Relaxed structures from a DFT study of Sb on B's site in BP (F-43m)

They can include metastable forms and reference structures, such as a clean host or a free molecule. Learned potentials proposed many of the starting structures, and made any amorphous part.

A periodic cell (B26P27Sb, charge +2), relaxed in r2SCAN:
54
Lattice="-6.8043 0 6.8043 0 6.8043 6.8043 -6.8043 6.8043 0" pbc="T T T"
B -2.308 2.313 0.032
B -4.495 4.494 0.032
B -2.298 0.025 2.31
B -4.532 2.27 2.286
B -0.027 2.304 2.31
B -6.777 4.503 2.31
B -2.27 4.537 2.286
B -4.505 6.782 2.31
P -3.401 3.403 3.409
P -5.67 5.672 3.419
P -7.937 7.939 3.419
B -6.795 2.314 4.501
B -9.065 4.545 4.539
B -4.53 4.534 4.548
B -0.008 4.492 4.501
B -11.297 6.809 4.5
B -6.804 6.805 4.549
B -2.31 6.801 4.5
B -9.077 9.077 4.547
B -4.542 9.065 4.54
P -5.676 3.416 5.675
P -7.937 5.674 5.669
P -3.409 5.679 5.676
P -10.198 7.932 5.676
P -5.671 7.937 5.669
P -7.931 10.195 5.675
B -4.503 2.306 6.802
B -6.806 4.546 6.81
B -9.066 6.803 6.81
B -4.541 6.808 6.81
B -6.801 9.065 6.81
B -9.105 11.305 6.802
P -7.937 3.422 7.937
P -10.192 5.673 7.936
P -5.672 5.675 7.931
P -7.935 7.936 7.931
P -3.415 7.938 7.936
P -10.206 10.208 7.922
P -5.67 10.189 7.937
P -12.297 8.125 8.139
P -8.115 12.29 8.139
B -4.538 4.542 9.064
B -6.804 6.805 9.069
B -9.069 9.069 9.064
P -7.931 5.679 10.196
P -10.21 7.936 10.193
P -5.677 7.932 10.196
P -12.474 10.204 10.194
P -7.938 10.211 10.194
P -10.202 12.479 10.193
P -8.164 8.172 12.266
P -12.248 12.243 12.266
P -10.206 10.207 12.461
Sb -6.803 6.806 13.561

A periodic cell (B26P27Sb), relaxed in r2SCAN:
54
Lattice="-6.8043 0 6.8043 0 6.8043 6.8043 -6.8043 6.8043 0" pbc="T T T"
B -2.293 2.301 0.023
B -4.491 4.49 0.034
B -2.283 0.025 2.298
B -4.541 2.273 2.273
B -0.031 2.288 2.295
B -6.794 4.502 2.3
B -2.273 4.545 2.274
B -4.503 6.8 2.301
P -3.404 3.406 3.4
P -5.67 5.674 3.396
P -7.942 7.942 3.394
B -4.468 0.024 4.486
B -6.8 2.3 4.511
B -2.272 2.276 4.546
B -9.052 4.545 4.54
B -4.535 4.538 4.545
B -0.027 4.466 4.486
B -6.805 6.807 4.538
B -2.297 6.806 4.51
B -4.544 9.056 4.543
P -5.672 3.409 5.675
P -7.936 5.673 5.664
P -3.403 5.674 5.675
P -10.203 7.946 5.671
P -5.67 7.938 5.665
P -7.945 10.203 5.673
B -6.806 4.541 6.811
B -9.068 6.81 6.804
B -4.537 6.807 6.811
B -11.312 9.113 6.819
B -6.808 9.07 6.805
B -9.108 11.309 6.819
P -7.942 3.407 7.938
P -10.208 5.676 7.927
P -5.665 5.668 7.933
P -7.939 7.94 7.932
P -3.402 7.942 7.938
P -10.211 10.212 7.927
P -5.673 10.209 7.927
P -12.304 8.133 8.121
P -8.13 12.3 8.125
B -6.801 6.803 9.07
B -9.072 9.075 9.075
B -11.341 11.341 9.075
P -7.935 5.669 10.197
P -10.208 7.934 10.205
P -5.665 7.936 10.197
P -12.481 10.188 10.19
P -7.931 10.209 10.204
P -10.188 12.482 10.19
P -12.048 12.047 12.037
P -8.117 8.123 12.307
P -10.194 10.196 12.457
Sb -13.449 13.444 13.481

A periodic cell (B26P27Sb, charge +1, atomic moments summing to 0.4 μB), relaxed in r2SCAN:
54
Lattice="-6.8043 0 6.8043 0 6.8043 6.8043 -6.8043 6.8043 0" pbc="T T T"
B -2.304 2.309 0.03
B -4.498 4.497 0.03
B -2.298 0.019 2.308
B -4.534 2.268 2.28
B -0.022 2.303 2.308
B -6.781 4.503 2.307
B -2.268 4.539 2.28
B -4.505 6.788 2.309
P -3.402 3.403 3.404
P -5.67 5.673 3.404
P -7.938 7.937 3.404
B -6.794 2.313 4.503
B -9.064 4.546 4.544
B -4.533 4.536 4.544
B -0.009 4.493 4.503
B -11.298 6.81 4.502
B -6.804 6.805 4.542
B -2.309 6.8 4.502
B -9.074 9.075 4.544
B -4.544 9.065 4.544
P -5.67 3.413 5.673
P -7.937 5.673 5.668
P -3.407 5.673 5.673
P -10.201 7.938 5.673
P -5.67 7.937 5.668
P -7.937 10.198 5.673
B -4.5 2.309 6.807
B -6.803 4.543 6.808
B -9.068 6.807 6.808
B -4.539 6.804 6.808
B -6.804 9.067 6.808
B -9.107 11.302 6.807
P -7.936 3.414 7.936
P -10.199 5.675 7.936
P -5.669 5.672 7.932
P -7.938 7.939 7.932
P -3.408 7.936 7.936
P -10.206 10.207 7.925
P -5.671 10.197 7.936
P -12.266 8.154 8.147
P -8.146 12.261 8.147
B -4.538 4.539 9.071
B -6.803 6.805 9.07
B -9.07 9.072 9.071
P -7.934 5.676 10.197
P -10.21 7.935 10.198
P -5.673 7.935 10.197
P -12.476 10.203 10.199
P -7.935 10.212 10.199
P -10.201 12.48 10.198
P -8.168 8.174 12.252
P -12.243 12.241 12.252
P -10.206 10.208 12.463
Sb -6.803 6.806 13.593

A periodic cell (B63P64Sb), relaxed in r2SCAN:
128
Lattice="-9.0723 0 9.0723 0 9.0723 9.0723 -9.0723 9.0723 0" pbc="T T T"
B -2.305 2.303 0.006
B -4.528 4.527 -0.001
B -2.329 0.006 2.33
B -0.002 2.309 2.312
B -6.8 4.536 2.263
B -2.264 4.532 2.266
B -9.066 6.741 2.325
B -6.753 9.057 2.31
P -3.398 3.4 3.4
P -5.668 5.671 3.397
P -7.939 7.939 3.403
P -10.208 10.208 3.406
B -9.064 4.527 4.536
B -4.531 4.533 4.533
B -11.339 6.797 4.54
B -6.801 6.8 4.533
B -13.602 9.067 4.534
B -9.072 9.07 4.538
B -4.53 9.06 4.534
B -11.338 11.338 4.539
B -6.8 11.335 4.538
B -9.07 13.599 4.532
P -5.664 3.401 5.667
P -7.936 5.671 5.67
P -3.397 5.67 5.67
P -10.206 7.936 5.669
P -5.669 7.937 5.67
P -12.467 10.205 5.669
P -7.936 10.206 5.669
P -10.204 12.472 5.671
B -6.732 0.006 6.734
B -9.057 2.304 6.758
B -11.334 4.534 6.802
B -6.798 4.534 6.8
B -13.595 6.797 6.797
B -9.069 6.802 6.802
B -4.533 6.799 6.803
B -11.334 9.067 6.801
B -6.802 9.069 6.803
B -2.304 9.054 6.759
B -13.596 11.339 6.798
B -9.068 11.336 6.803
B -4.535 11.333 6.802
B -11.335 13.606 6.802
B -6.797 13.593 6.799
P -7.932 3.408 7.936
P -10.201 5.671 7.934
P -5.668 5.67 7.937
P -12.465 7.936 7.93
P -7.934 7.937 7.935
P -3.404 7.935 7.941
P -14.729 10.21 7.928
P -10.204 10.206 7.933
P -5.669 10.205 7.937
P -12.466 12.473 7.935
P -7.933 12.472 7.933
P -10.202 14.743 7.936
B -6.749 2.311 9.062
B -9.067 4.537 9.07
B -11.334 6.801 9.068
B -6.801 6.801 9.07
B -13.597 9.07 9.063
B -9.068 9.069 9.069
B -4.537 9.068 9.074
B -11.333 11.336 9.068
B -6.801 11.336 9.069
B -13.605 13.6 9.068
B -9.069 13.603 9.069
B -11.399 15.81 9.068
Sb -9.054 18.052 9.098
P -10.201 3.406 10.203
P -12.467 5.67 10.201
P -7.932 5.671 10.204
P -14.732 7.938 10.195
P -10.201 7.936 10.202
P -5.669 7.935 10.207
P -12.466 10.206 10.201
P -7.933 10.205 10.203
P -3.405 10.206 10.209
P -14.716 12.494 10.202
P -10.204 12.472 10.204
P -5.67 12.472 10.204
P -12.499 14.712 10.208
P -7.936 14.745 10.199
P -16.786 10.43 10.419
P -10.506 16.733 10.501
B -13.604 6.799 11.335
B -9.066 6.8 11.335
B -11.333 9.068 11.335
B -6.8 9.067 11.336
B -13.598 11.335 11.337
B -9.067 11.336 11.335
B -4.536 11.338 11.34
B -15.872 13.607 11.337
B -11.338 13.594 11.339
B -13.611 15.87 11.341
P -10.2 5.669 12.468
P -12.467 7.936 12.468
P -7.929 7.935 12.466
P -14.713 10.205 12.495
P -10.2 10.205 12.467
P -5.667 10.204 12.468
P -17.007 12.493 12.491
P -12.469 12.47 12.47
P -7.933 12.473 12.467
P -14.742 14.745 12.467
P -10.208 14.711 12.5
P -12.497 17.011 12.499
B -11.335 6.798 13.605
B -9.061 9.068 13.599
B -11.334 11.334 13.602
B -6.795 11.339 13.599
B -13.603 13.606 13.604
B -15.868 15.87 13.6
P -10.196 7.936 14.731
P -12.491 10.202 14.717
P -7.926 10.207 14.729
P -14.738 12.47 14.739
P -10.199 12.492 14.72
P -17.002 14.712 14.71
P -12.466 14.744 14.742
P -14.708 17.012 14.71
B -18.139 15.812 15.812
P -16.724 16.754 16.72
P -10.399 10.405 16.808
P -12.487 12.49 17.008
P -14.708 14.711 17
B -15.811 15.814 18.139

A periodic cell (B63P64Sb, charge +1, atomic moments summing to 0.4 μB), relaxed in r2SCAN:
128
Lattice="-9.0723 0 9.0723 0 9.0723 9.0723 -9.0723 9.0723 0" pbc="T T T"
B -2.319 2.317 0.005
B -4.536 4.534 0.006
B -6.748 6.748 0.006
B -2.328 0.007 2.326
B -4.54 2.27 2.27
B -0.007 2.319 2.32
B -6.802 4.534 2.269
B -2.27 4.537 2.269
B -9.065 6.748 2.323
B -4.534 6.8 2.268
B -6.753 9.06 2.318
P -3.402 3.403 3.401
P -5.67 5.671 3.401
P -7.941 7.941 3.413
P -10.209 10.209 3.413
B -4.536 0.005 4.535
B -6.8 2.27 4.53
B -2.271 2.269 4.54
B -9.064 4.534 4.535
B -4.536 4.534 4.535
B -0.008 4.534 4.535
B -11.342 6.804 4.541
B -6.802 6.8 4.537
B -2.27 6.8 4.532
B -9.074 9.073 4.544
B -4.536 9.062 4.535
B -6.804 11.34 4.541
P -5.67 3.403 5.669
P -7.939 5.674 5.671
P -3.402 5.671 5.669
P -10.209 7.94 5.673
P -5.673 7.94 5.671
P -12.472 10.208 5.671
P -7.938 10.21 5.673
P -10.206 12.474 5.671
B -6.745 0.007 6.742
B -0.007 6.747 6.745
B -9.065 2.317 6.751
B -4.531 2.27 6.8
B -11.34 4.542 6.802
B -6.802 4.537 6.801
B -2.27 4.533 6.801
B -13.602 6.804 6.801
B -9.072 6.806 6.804
B -4.539 6.8 6.801
B -11.339 9.072 6.804
B -6.806 9.071 6.805
B -2.318 9.059 6.752
B -9.073 11.339 6.805
B -4.543 11.34 6.803
B -6.804 13.601 6.802
P -7.939 3.416 7.938
P -10.208 5.678 7.935
P -5.673 5.674 7.938
P -12.47 7.94 7.934
P -7.94 7.941 7.938
P -3.416 7.94 7.939
P -14.731 10.209 7.934
P -10.206 10.208 7.937
P -5.675 10.21 7.936
P -12.471 12.474 7.936
P -7.937 12.473 7.935
P -10.206 14.736 7.937
B -6.751 2.32 9.064
B -9.072 4.545 9.071
B -4.536 4.534 9.064
B -2.326 6.747 9.064
B -11.339 6.805 9.071
B -6.806 6.806 9.07
B -13.6 9.073 9.069
B -9.072 9.072 9.071
B -4.545 9.072 9.073
B -11.338 11.339 9.07
B -6.806 11.339 9.072
B -9.073 13.602 9.07
Sb -9.066 18.114 9.079
P -10.205 3.416 10.203
P -12.472 5.674 10.204
P -7.937 5.678 10.206
P -14.73 7.941 10.202
P -10.206 7.941 10.203
P -5.675 7.939 10.207
P -12.47 10.21 10.204
P -7.939 10.208 10.204
P -3.415 10.209 10.206
P -14.715 12.505 10.204
P -10.208 12.473 10.205
P -5.673 12.474 10.205
P -12.505 14.715 10.206
P -7.94 14.737 10.203
P -16.789 10.43 10.427
P -10.455 16.774 10.451
B -6.804 4.542 11.339
B -9.073 6.805 11.337
B -4.542 6.803 11.34
B -11.339 9.071 11.337
B -6.806 9.073 11.338
B -13.602 11.34 11.338
B -9.071 11.339 11.336
B -11.341 13.6 11.339
P -10.206 5.674 12.469
P -12.472 7.94 12.47
P -7.936 7.939 12.467
P -14.714 10.211 12.501
P -10.207 10.21 12.467
P -5.673 10.208 12.47
P -17.01 12.505 12.5
P -12.475 12.477 12.472
P -7.938 12.474 12.469
P -14.745 14.748 12.47
P -10.21 14.715 12.502
P -12.505 17.015 12.502
B -6.803 6.804 13.6
B -9.07 9.072 13.597
B -11.34 11.34 13.6
B -13.609 13.61 13.606
P -10.204 7.94 14.727
P -12.503 10.21 14.712
P -7.937 10.209 14.727
P -14.743 12.477 14.741
P -10.207 12.504 14.713
P -17.009 14.715 14.71
P -12.474 14.748 14.742
P -14.713 17.015 14.71
P -10.421 10.421 16.793
P -16.764 16.775 16.76
P -12.502 12.504 17.008
P -14.713 14.715 17.006

A periodic cell (B63P64Sb, charge +2), relaxed in r2SCAN:
128
Lattice="-9.0723 0 9.0723 0 9.0723 9.0723 -9.0723 9.0723 0" pbc="T T T"
B -2.323 2.324 0.008
B -4.535 4.536 0.009
B -6.749 6.749 0.006
B -2.324 0.011 2.32
B -4.541 2.274 2.27
B -0.011 2.324 2.32
B -6.801 4.534 2.269
B -2.273 4.541 2.27
B -9.064 6.749 2.32
B -4.533 6.801 2.27
B -6.75 9.064 2.32
P -3.403 3.403 3.401
P -5.669 5.669 3.401
P -7.941 7.94 3.417
P -10.206 10.205 3.418
B -4.536 0.012 4.533
B -6.8 2.274 4.529
B -2.273 2.274 4.537
B -9.061 4.536 4.534
B -4.536 4.537 4.534
B -0.012 4.536 4.533
B -11.34 6.804 4.541
B -6.8 6.801 4.537
B -2.273 6.801 4.53
B -9.073 9.073 4.545
B -4.536 9.062 4.534
B -6.804 11.34 4.541
P -5.669 3.404 5.666
P -7.939 5.673 5.67
P -3.403 5.669 5.667
P -10.207 7.937 5.673
P -5.673 7.938 5.67
P -12.472 10.207 5.67
P -7.938 10.207 5.673
P -10.207 12.472 5.67
B -6.748 0.011 6.745
B -9.062 2.323 6.746
B -0.009 6.749 6.745
B -2.323 9.063 6.747
B -4.532 2.274 6.797
B -11.34 4.545 6.801
B -6.799 4.541 6.796
B -2.272 4.534 6.798
B -13.6 6.804 6.801
B -9.071 6.807 6.803
B -4.54 6.801 6.797
B -11.339 9.075 6.803
B -6.806 9.072 6.803
B -9.074 11.339 6.803
B -4.545 11.34 6.801
B -6.804 13.6 6.801
P -7.939 3.421 7.936
P -10.207 5.676 7.935
P -5.673 5.673 7.936
P -12.468 7.937 7.934
P -7.939 7.939 7.937
P -3.421 7.94 7.937
P -14.723 10.205 7.936
P -10.206 10.205 7.937
P -5.677 10.207 7.935
P -12.472 12.472 7.935
P -7.937 12.467 7.934
P -10.205 14.724 7.937
B -6.749 2.324 9.059
B -9.072 4.548 9.069
B -4.537 4.536 9.058
B -2.324 6.749 9.06
B -11.339 6.806 9.071
B -6.806 6.806 9.068
B -13.596 9.073 9.068
B -9.073 9.073 9.07
B -4.548 9.073 9.07
B -11.339 11.339 9.068
B -6.806 11.339 9.071
B -9.072 13.596 9.069
Sb -9.071 18.133 9.073
P -10.206 3.422 10.203
P -12.472 5.673 10.204
P -7.938 5.676 10.204
P -14.724 7.94 10.201
P -10.205 7.939 10.203
P -5.676 7.937 10.205
P -12.468 10.207 10.204
P -7.939 10.205 10.203
P -3.422 10.205 10.203
P -14.711 12.505 10.206
P -10.207 12.467 10.204
P -5.673 12.472 10.204
P -12.507 14.709 10.206
P -7.941 14.724 10.201
P -16.8 10.42 10.415
P -10.421 16.799 10.417
B -6.804 4.544 11.337
B -9.074 6.806 11.336
B -4.544 6.804 11.337
B -11.339 9.071 11.336
B -6.806 9.074 11.336
B -13.6 11.34 11.338
B -9.071 11.339 11.336
B -11.34 13.601 11.338
P -10.206 5.673 12.47
P -12.472 7.938 12.469
P -7.937 7.937 12.465
P -14.71 10.208 12.503
P -10.207 10.207 12.465
P -5.673 10.207 12.469
P -17.008 12.505 12.503
P -12.474 12.474 12.472
P -7.938 12.472 12.469
P -14.742 14.742 12.471
P -10.209 14.709 12.504
P -12.506 17.007 12.504
B -6.804 6.804 13.597
B -9.072 9.073 13.593
B -11.34 11.341 13.597
B -13.608 13.609 13.605
P -10.204 7.94 14.721
P -12.506 10.208 14.708
P -7.939 10.205 14.72
P -14.742 12.474 14.739
P -10.209 12.505 14.708
P -17.007 14.709 14.707
P -12.474 14.742 14.739
P -14.71 17.007 14.707
P -10.418 10.419 16.797
P -16.795 16.796 16.792
P -12.506 12.505 17.005
P -14.71 14.709 17.005

A periodic cell (B63P64Sb), relaxed in r2SCAN:
128
Lattice="-9.0723 0 9.0723 0 9.0723 9.0723 -9.0723 9.0723 0" pbc="T T T"
Sb -0.026 0.016 0.017
B -2.317 2.318 0.002
B -4.534 4.533 0.002
B -6.75 6.75 0.006
B -2.318 0.002 2.321
B -9.059 6.743 2.321
B -6.742 9.057 2.321
B -9.072 11.389 2.318
P -3.394 3.395 3.397
P -5.664 5.663 3.399
P -7.932 7.931 3.408
P -10.199 10.2 3.404
B -4.532 0.002 4.535
B -9.063 4.531 4.531
B -4.529 4.529 4.532
B -11.336 6.799 4.54
B -6.797 6.796 4.536
B -9.067 9.067 4.538
B -4.531 9.062 4.532
B -11.335 11.336 4.533
B -6.798 11.336 4.539
B -9.072 13.604 4.535
P -5.665 3.396 5.668
P -7.934 5.665 5.669
P -3.396 5.663 5.668
P -10.202 7.931 5.669
P -5.666 7.931 5.67
P -12.466 10.201 5.668
P -7.931 10.2 5.669
P -10.201 12.465 5.668
B -9.059 2.32 6.745
B -2.32 9.058 6.744
B -6.75 0.006 6.752
B -11.335 4.537 6.801
B -6.797 4.535 6.799
B -0.004 6.75 6.752
B -13.597 6.8 6.801
B -9.067 6.801 6.801
B -4.532 6.797 6.801
B -11.333 9.067 6.801
B -6.8 9.066 6.802
B -13.598 11.337 6.8
B -9.066 11.333 6.802
B -4.537 11.335 6.801
B -11.336 13.599 6.801
B -6.799 13.597 6.801
P -7.931 3.405 7.934
P -10.201 5.668 7.933
P -5.666 5.665 7.936
P -12.465 7.932 7.933
P -7.932 7.932 7.934
P -3.404 7.932 7.936
P -14.728 10.204 7.934
P -10.202 10.201 7.933
P -5.667 10.2 7.934
P -12.467 12.467 7.936
P -7.933 12.465 7.935
P -10.202 14.728 7.935
B -6.744 2.319 9.061
B -9.066 4.537 9.068
B -2.318 6.742 9.061
B -11.334 6.801 9.068
B -6.8 6.801 9.069
B -13.596 9.068 9.068
B -9.067 9.067 9.068
B -4.536 9.066 9.07
B -11.333 11.333 9.07
B -6.8 11.333 9.069
B -13.602 13.602 9.066
B -9.067 13.596 9.07
P -10.199 3.402 10.201
P -12.466 5.665 10.202
P -7.931 5.668 10.204
P -14.726 7.932 10.203
P -10.201 7.932 10.203
P -5.668 7.93 10.204
P -12.465 10.201 10.204
P -7.932 10.201 10.204
P -3.401 10.2 10.201
P -14.71 12.497 10.204
P -10.201 12.464 10.204
P -5.665 12.465 10.203
P -12.497 14.71 10.206
P -7.932 14.728 10.205
P -16.75 10.444 10.447
P -10.45 16.747 10.452
B -11.335 4.532 11.337
B -13.6 6.797 11.338
B -9.067 6.801 11.336
B -4.538 6.799 11.339
B -11.334 9.066 11.336
B -6.799 9.068 11.336
B -13.597 11.335 11.338
B -9.067 11.333 11.336
B -4.53 11.336 11.337
B -15.871 13.61 11.338
B -11.335 13.596 11.338
B -6.797 13.6 11.338
P -10.2 5.665 12.469
P -12.467 7.931 12.47
P -7.931 7.932 12.467
P -14.711 10.2 12.498
P -10.201 10.201 12.468
P -5.665 10.2 12.469
P -17.004 12.496 12.498
P -12.467 12.466 12.47
P -7.933 12.467 12.47
P -14.739 14.738 12.469
P -10.202 14.711 12.498
P -12.497 17.003 12.499
B -11.336 6.796 13.602
B -6.799 6.8 13.6
B -9.066 9.068 13.598
B -11.335 11.335 13.599
B -6.797 11.338 13.601
B -13.603 13.604 13.605
P -10.201 7.933 14.729
P -12.496 10.2 14.712
P -7.932 10.204 14.73
P -14.737 12.466 14.74
P -10.2 12.497 14.712
P -17.004 14.713 14.715
P -12.466 14.737 14.741
P -14.713 17.005 14.715
P -10.448 10.449 16.749
P -16.787 16.788 16.79
P -12.497 12.497 17.007
P -14.713 14.714 17.006

A periodic cell (B63P64Sb, charge +1, atomic moments summing to 0.4 μB), relaxed in r2SCAN:
128
Lattice="-9.0723 0 9.0723 0 9.0723 9.0723 -9.0723 9.0723 0" pbc="T T T"
Sb -0.006 0.017 0.014
B -2.323 2.325 0.006
B -4.537 4.537 0.007
B -6.751 6.752 0.008
B -2.322 0.009 2.32
B -4.537 2.27 2.268
B -0.007 2.324 2.32
B -6.8 4.533 2.271
B -2.27 4.539 2.269
B -9.063 6.749 2.322
B -4.533 6.801 2.27
B -6.747 9.064 2.323
P -3.401 3.401 3.4
P -5.669 5.668 3.403
P -7.937 7.938 3.414
P -10.204 10.205 3.411
B -4.536 0.009 4.535
B -6.801 2.272 4.531
B -2.269 2.27 4.536
B -9.064 4.537 4.534
B -4.535 4.534 4.535
B -0.009 4.536 4.535
B -11.34 6.804 4.542
B -6.801 6.801 4.538
B -2.271 6.801 4.531
B -9.072 9.072 4.543
B -4.537 9.063 4.534
B -6.803 11.341 4.541
P -5.67 3.402 5.669
P -7.939 5.672 5.671
P -3.403 5.669 5.668
P -10.207 7.936 5.673
P -5.673 7.937 5.672
P -12.472 10.207 5.67
P -7.936 10.206 5.672
P -10.206 12.471 5.671
B -9.063 2.326 6.746
B -0.01 6.753 6.749
B -2.325 9.065 6.745
B -6.753 0.011 6.75
B -4.533 2.272 6.8
B -11.34 4.543 6.802
B -6.801 4.541 6.799
B -2.272 4.533 6.8
B -13.602 6.804 6.803
B -9.072 6.806 6.804
B -4.54 6.801 6.8
B -11.339 9.074 6.803
B -6.806 9.072 6.804
B -9.073 11.339 6.803
B -4.543 11.341 6.802
B -6.804 13.602 6.802
P -7.937 3.415 7.935
P -10.207 5.673 7.936
P -5.673 5.672 7.938
P -12.469 7.937 7.936
P -7.939 7.938 7.937
P -3.415 7.938 7.936
P -14.73 10.207 7.938
P -10.206 10.206 7.936
P -5.674 10.206 7.935
P -12.473 12.472 7.937
P -7.937 12.469 7.936
P -10.206 14.728 7.937
B -6.75 2.325 9.062
B -9.072 4.545 9.07
B -4.536 4.536 9.063
B -2.324 6.75 9.062
B -11.339 6.806 9.071
B -6.806 6.806 9.07
B -13.599 9.073 9.07
B -9.073 9.073 9.071
B -4.545 9.072 9.07
B -11.339 11.339 9.07
B -6.805 11.339 9.071
B -9.073 13.599 9.071
P -10.205 3.414 10.203
P -12.471 5.671 10.205
P -7.937 5.674 10.205
P -14.727 7.939 10.205
P -10.206 7.938 10.204
P -5.675 7.936 10.205
P -12.47 10.206 10.206
P -7.938 10.206 10.204
P -3.413 10.205 10.202
P -14.712 12.504 10.205
P -10.207 12.469 10.206
P -5.671 12.471 10.205
P -12.504 14.712 10.205
P -7.938 14.726 10.205
P -16.774 10.438 10.436
P -10.435 16.775 10.434
B -6.804 4.543 11.338
B -9.073 6.806 11.337
B -4.544 6.804 11.338
B -11.339 9.071 11.337
B -6.806 9.074 11.337
B -13.602 11.341 11.339
B -9.072 11.339 11.338
B -11.341 13.602 11.339
P -10.206 5.671 12.47
P -12.472 7.937 12.471
P -7.938 7.937 12.467
P -14.712 10.206 12.503
P -10.208 10.207 12.468
P -5.671 10.206 12.47
P -17.009 12.504 12.503
P -12.474 12.473 12.472
P -7.938 12.471 12.471
P -14.744 14.742 12.471
P -10.206 14.712 12.502
P -12.504 17.008 12.502
B -6.805 6.805 13.599
B -9.072 9.073 13.597
B -11.341 11.341 13.6
B -13.608 13.61 13.606
P -10.207 7.939 14.726
P -12.505 10.206 14.709
P -7.939 10.207 14.727
P -14.742 12.473 14.741
P -10.207 12.504 14.71
P -17.01 14.713 14.712
P -12.473 14.741 14.742
P -14.714 17.009 14.712
P -10.441 10.442 16.769
P -16.792 16.791 16.791
P -12.505 12.504 17.007
P -14.714 14.713 17.009

A periodic cell (B26P27Sb), relaxed in r2SCAN:
54
Lattice="-6.8043 0 6.8043 0 6.8043 6.8043 -6.8043 6.8043 0" pbc="T T T"
Sb -6.826 6.806 0.048
B -2.322 2.301 0.062
B -4.527 4.499 0.061
B -4.558 2.262 2.311
B -6.806 4.501 2.34
B -2.288 4.54 2.309
B -9.124 6.814 2.342
B -4.529 6.787 2.343
B -6.846 9.101 2.341
P -3.421 3.4 3.435
P -5.692 5.67 3.424
P -7.962 7.932 3.423
B -6.816 2.307 4.541
B -11.325 6.805 4.541
B -2.327 6.798 4.542
B -6.835 11.297 4.543
B -9.085 4.542 4.581
B -4.557 4.533 4.577
B -6.827 6.802 4.569
B -9.093 9.069 4.579
B -4.569 9.06 4.582
P -5.688 3.406 5.705
P -7.959 5.668 5.7
P -3.426 5.665 5.705
P -10.226 7.938 5.705
P -5.693 7.933 5.701
P -7.963 10.198 5.707
B -6.823 4.537 6.843
B -9.09 6.806 6.841
B -4.559 6.799 6.841
B -11.328 9.109 6.844
B -6.828 9.066 6.842
B -9.128 11.299 6.844
P -7.959 3.401 7.97
P -10.23 5.672 7.969
P -5.687 5.666 7.966
P -7.963 7.939 7.966
P -3.423 7.932 7.971
P -10.228 10.203 7.957
P -5.692 10.201 7.97
P -12.265 8.171 8.188
P -8.19 12.235 8.187
B -6.826 6.801 9.104
B -9.094 9.071 9.114
B -11.363 11.334 9.113
P -7.959 5.67 10.235
P -10.234 7.929 10.238
P -5.692 7.933 10.233
P -12.503 10.198 10.238
P -7.954 10.209 10.238
P -10.224 12.477 10.236
P -8.183 8.163 12.286
P -12.278 12.251 12.291
P -10.229 10.204 12.499

A periodic cell (B26P27Sb, charge +2), relaxed in HSE06:
54
Lattice="-6.8043 0 6.8043 0 6.8043 6.8043 -6.8043 6.8043 0" pbc="T T T"
B -2.308 2.313 0.032
B -4.495 4.494 0.032
B -2.298 0.025 2.31
B -4.532 2.27 2.286
B -0.027 2.304 2.31
B -6.777 4.503 2.31
B -2.27 4.537 2.286
B -4.505 6.782 2.31
P -3.401 3.403 3.409
P -5.67 5.672 3.419
P -7.937 7.939 3.419
B -6.795 2.314 4.501
B -9.065 4.545 4.539
B -4.53 4.534 4.548
B -0.008 4.492 4.501
B -11.297 6.809 4.5
B -6.804 6.805 4.549
B -2.31 6.801 4.5
B -9.077 9.077 4.547
B -4.542 9.065 4.54
P -5.676 3.416 5.675
P -7.937 5.674 5.669
P -3.409 5.679 5.676
P -10.198 7.932 5.676
P -5.671 7.937 5.669
P -7.931 10.195 5.675
B -4.503 2.306 6.802
B -6.806 4.546 6.81
B -9.066 6.803 6.81
B -4.541 6.808 6.81
B -6.801 9.065 6.81
B -9.105 11.305 6.802
P -7.937 3.422 7.937
P -10.192 5.673 7.936
P -5.672 5.675 7.931
P -7.935 7.936 7.931
P -3.415 7.938 7.936
P -10.206 10.208 7.922
P -5.67 10.189 7.937
P -12.297 8.125 8.139
P -8.115 12.29 8.139
B -4.538 4.542 9.064
B -6.804 6.805 9.069
B -9.069 9.069 9.064
P -7.931 5.679 10.196
P -10.21 7.936 10.193
P -5.677 7.932 10.196
P -12.474 10.204 10.194
P -7.938 10.211 10.194
P -10.202 12.479 10.193
P -8.164 8.172 12.266
P -12.248 12.243 12.266
P -10.206 10.207 12.461
Sb -6.803 6.806 13.561

A periodic cell (B26P27Sb, charge +1, net moment 1 μB), relaxed in HSE06:
54
Lattice="-6.8043 0 6.8043 0 6.8043 6.8043 -6.8043 6.8043 0" pbc="T T T"
B -2.304 2.309 0.03
B -4.498 4.497 0.03
B -2.298 0.019 2.308
B -4.534 2.268 2.28
B -0.022 2.303 2.308
B -6.781 4.503 2.307
B -2.268 4.539 2.28
B -4.505 6.788 2.309
P -3.402 3.403 3.404
P -5.67 5.673 3.404
P -7.938 7.937 3.404
B -6.794 2.313 4.503
B -9.064 4.546 4.544
B -4.533 4.536 4.544
B -0.009 4.493 4.503
B -11.298 6.81 4.502
B -6.804 6.805 4.542
B -2.309 6.8 4.502
B -9.074 9.075 4.544
B -4.544 9.065 4.544
P -5.67 3.413 5.673
P -7.937 5.673 5.668
P -3.407 5.673 5.673
P -10.201 7.938 5.673
P -5.67 7.937 5.668
P -7.937 10.198 5.673
B -4.5 2.309 6.807
B -6.803 4.543 6.808
B -9.068 6.807 6.808
B -4.539 6.804 6.808
B -6.804 9.067 6.808
B -9.107 11.302 6.807
P -7.936 3.414 7.936
P -10.199 5.675 7.936
P -5.669 5.672 7.932
P -7.938 7.939 7.932
P -3.408 7.936 7.936
P -10.206 10.207 7.925
P -5.671 10.197 7.936
P -12.266 8.154 8.147
P -8.146 12.261 8.147
B -4.538 4.539 9.071
B -6.803 6.805 9.07
B -9.07 9.072 9.071
P -7.934 5.676 10.197
P -10.21 7.935 10.198
P -5.673 7.935 10.197
P -12.476 10.203 10.199
P -7.935 10.212 10.199
P -10.201 12.48 10.198
P -8.168 8.174 12.252
P -12.243 12.241 12.252
P -10.206 10.208 12.463
Sb -6.803 6.806 13.593
